Relaxed structures: ScRuZn2

In ScRuZn2, every Sc atom was replaced by Li, Rh or Ta. Each began in the structure of ScRuZn2, and the atoms and the lattice relaxed within its symmetry.

ScRuZn2 (Fm-3m), unstable to distortion according to a learned potential, relaxed in PBE (our DFT code):
{"group": "Fm-3m", "cell": {"a": 6.286}, "sites": [["Ru", "4b", 0, 0, 0.5], ["Sc", "4a", 0, 0, 0], ["Zn", "8c", 0.25, 0.25, 0.25]]}

LiRuZn2 (Fm-3m), relaxed in PBEsol (VASP):
{"group": "Fm-3m", "cell": {"a": 5.936}, "sites": [["Li", "4a", 0, 0, 0], ["Ru", "4b", 0, 0, 0.5], ["Zn", "8c", 0.25, 0.25, 0.25]]}

RhRuZn2 (Fm-3m), spin-polarized, unstable to distortion according to a learned potential, relaxed in PBEsol (VASP):
{"group": "Fm-3m", "cell": {"a": 5.961}, "sites": [["Rh", "4a", 0, 0, 0], ["Ru", "4b", 0, 0, 0.5], ["Zn", "8c", 0.25, 0.25, 0.25]]}

TaRuZn2 (Fm-3m), unstable to distortion according to a learned potential, relaxed in PBEsol (VASP):
{"group": "Fm-3m", "cell": {"a": 6.087}, "sites": [["Ru", "4b", 0, 0, 0.5], ["Ta", "4a", 0, 0, 0], ["Zn", "8c", 0.25, 0.25, 0.25]]}

LiRuZn2 (Fm-3m), held on the lattice of ScRuZn2, relaxed in PBE (our DFT code):
{"group": "Fm-3m", "cell": {"a": 6.286}, "sites": [["Li", "4a", 0, 0, 0], ["Ru", "4b", 0, 0, 0.5], ["Zn", "8c", 0.25, 0.25, 0.25]]}

LiRuZn2 (Fm-3m), held on the lattice of ScRuZn2, relaxed in PBEsol (VASP):
{"group": "Fm-3m", "cell": {"a": 6.196}, "sites": [["Li", "4a", 0, 0, 0], ["Ru", "4b", 0, 0, 0.5], ["Zn", "8c", 0.25, 0.25, 0.25]]}
